Crystal record: Nb6AsP5 (C2)

The starting structure is that of NbP (I4_1md), with 1/6 of the P replaced by As in one ordered arrangement.

Structure relaxed by PBE in the program Quantum ESPRESSO. Relaxed separately: the machine-learned potential SevenNet-0+D3(BJ).

Computing times, on virtual CPUs of a shared server
Method | k-points | One run
PBE (Quantum ESPRESSO) | 6×6×4 | 2.4 min on 8 CPUs
r2SCAN (VASP) | 6×6×4 | not given
SevenNet-0+D3(BJ) | n/a | under 1 s on 1 CPU
One run is the wall time to compute the 12-atom cell from scratch, at fixed geometry with those k-points, plus any analysis of its bands, orbitals and charges, which differs between methods.

The formation energy's elemental references include orthorhombic P.

The crystal is monoclinic (C2). Its primitive cell in extended XYZ format, in Å:
12
Lattice="2.382 -5.7385 -0.006 2.382 5.7385 -0.006 -2.3999 0 7.1498" pbc="T T T"
P -1.191 -1.919 5.948
P -0.005 0.944 4.775
P 1.182 -1.931 3.569
P 2.369 0.944 2.363
P 3.555 -1.919 1.19
As 2.382 -4.783 -0.006
Nb 2.382 -0.028 -0.006
Nb 1.207 -2.837 5.933
Nb 2.376 -0.012 4.715
Nb 1.182 2.864 3.569
Nb -0.012 -0.012 2.423
Nb 1.157 -2.837 1.205

Method | Formation energy (eV/atom) | Bulk modulus (GPa)
PBE | −0.973 | n/a
SevenNet-0+D3(BJ) | −0.964 | 189

At 0 K, SevenNet-0+D3(BJ) finds no imaginary vibration in a supercell of 48 atoms.